Sr5O4 (I4/m)

The starting structure is a calculated one from the Alexandria database (agm005537196).

Method
r2SCAN: meta-GGA DFT (our DFT code), gave the structure
HSE06: hybrid DFT (our DFT code), at the r2SCAN geometry
PBEsol: plane-wave DFT (our DFT code), relaxed for itself
HISS+SOC: hybrid DFT (our DFT code), at the r2SCAN geometry

Computing times, on virtual CPUs of a shared AMD EPYC server
Method | k-points | One run
r2SCAN (our DFT code) | 5×5×5 | 31 s on 1 CPU
r2SCAN (VASP) | 5×5×5 | not given
PBEsol (our DFT code) | 5×5×5 | 19 s on 1 CPU
mTASK (VASP) | 5×5×5 | not given
r2SCAN+D3(BJ)-ATM (our DFT code) | 5×5×5 | 14 s on 1 CPU
HSE06 (our DFT code) | 3×3×3 | 37 s on 1 CPU
HISS+SOC (our DFT code) | 3×3×3 | 2.2 min on 2 CPUs
HSE06 (VASP) | 3×3×3 | not given
One run is the wall time to compute the 9-atom cell from scratch, at fixed geometry with those k-points, plus any analysis of its bands, orbitals and charges, which differs between methods. Semilocal runs correct the energies, forces and stresses of HSE06 (our DFT code) and HISS+SOC (our DFT code) for a coarse k-mesh, and a single run's time leaves them out.

HISS is a doubly range-separated hybrid on PBE, with exact exchange only at middle range. The HSE06 k-mesh is coarse, which can put its gap about 0.1 eV off.

Properties
Property | Method and value
Band gap (eV) | r2SCAN gives 0.09, HSE06 gives 0.56, PBEsol gives 0.00, HISS+SOC gives 0.76
Formation energy (eV/atom) | r2SCAN gives −2.556, PBEsol gives −2.410
Volume per atom (Å³) | r2SCAN gives 20.16, PBEsol gives 19.67
Bulk modulus (GPa) | PBEsol gives 63
Harmonic-mean hole mass (m_e) | HSE06 gives 0.59, HISS+SOC gives 0.63
Shear modulus (GPa) | PBEsol gives 43

mTASK in the program VASP disagrees on the band gap, giving 1.43 eV.

Stability
At 0 K, PBEsol finds no imaginary vibration at the zone centre.

Structure
The crystal is tetragonal (I4/m). Its primitive cell in JSON:
{"lattice_angstrom": [[-4.1628, 4.1628, -2.6176], [4.1628, -4.1628, -2.6176], [-4.1628, -4.1628, 2.6176]], "species": ["O", "O", "O", "O", "Sr", "Sr", "Sr", "Sr", "Sr"], "fractional": [[0.3015, 0.8988, 0.2003], [0.6985, 0.1012, 0.7997], [0.8988, 0.6985, 0.5973], [0.1012, 0.3015, 0.4027], [0.0, 0.0, 0.0], [0.6098, 0.8112, 0.421], [0.3902, 0.1888, 0.579], [0.8112, 0.3902, 0.2014], [0.1888, 0.6098, 0.7986]]}